Monoclinic TaVO4 from first principles

This crystal was modelled from TaNbO4 (P21/c; itself made from NbO2 by substitution) by replacing Nb by V.

How was it computed?
The geometry is from PBEsol (VASP, 520 eV cutoff) under symmetry constraints. Values from the machine-learned potential PET-OMat-S and LAK (VASP) follow a separate relaxation.

Computing times, on virtual CPUs of a shared server
Method | k-points | One run
PBEsol (VASP) | 7×7×7 | 4.3 min on 6 CPUs
LAK (VASP) | 7×7×7 | 5.5 min on 16 CPUs
PET-OMat-S | n/a | under 1 s on 1 CPU
One run is the wall time to compute the 12-atom cell from scratch, at fixed geometry with those k-points, plus any analysis of its bands, orbitals and charges, which differs between methods.

The density of states is a broadened average over interpolated bands, and can be 20% or more from the value at the Fermi level itself. Bulk TaVO4 was computed with parallel spins. At its relaxed geometry under PBEsol, one antiparallel start ends about 140 meV per magnetic atom higher, and no other order was tried.

What does the calculation predict?
Property | Method and value
Band gap (eV) | PBEsol gives 0.00, LAK gives 0.45
Formation energy (eV/atom) | PBEsol gives −2.686
Spin moment per atom (μB) | PBEsol gives 0.33, LAK gives 0.33
Volume per atom (Å³) | PBEsol gives 10.90, PET-OMat-S gives 11.58, LAK gives 11.38
Bulk modulus (GPa) | PET-OMat-S gives 205
Density of states within 0.4 eV of E_F (states/eV per atom) | PBEsol gives 0.37
Highest phonon at Γ (cm⁻¹) | PET-OMat-S gives 840

It has no band gap in PBEsol, and the states at the Fermi level are mainly V d.

What has been measured?
A sample of this composition has been made, with a cell that fits P42/mnm (quoted by Hiroi, 2015).

What is known of its stability?
At 0 K, local-orbital RPBE in the program SIESTA finds it unstable, with imaginary vibration at the zone centre (down to 39i cm⁻¹).

Where are the atoms?
{"space_group": "P21/c (No. 14)", "abc_angstrom": [5.54, 4.702, 5.558], "angles": [90, 115.37, 90], "sites": [["O", "4e", 0.352, 0.2002, 0.1521], ["O", "4e", 0.8484, 0.2987, 0.146], ["V", "2a", 0, 0, 0], ["Ta", "2d", 0.5, 0, 0.5]]}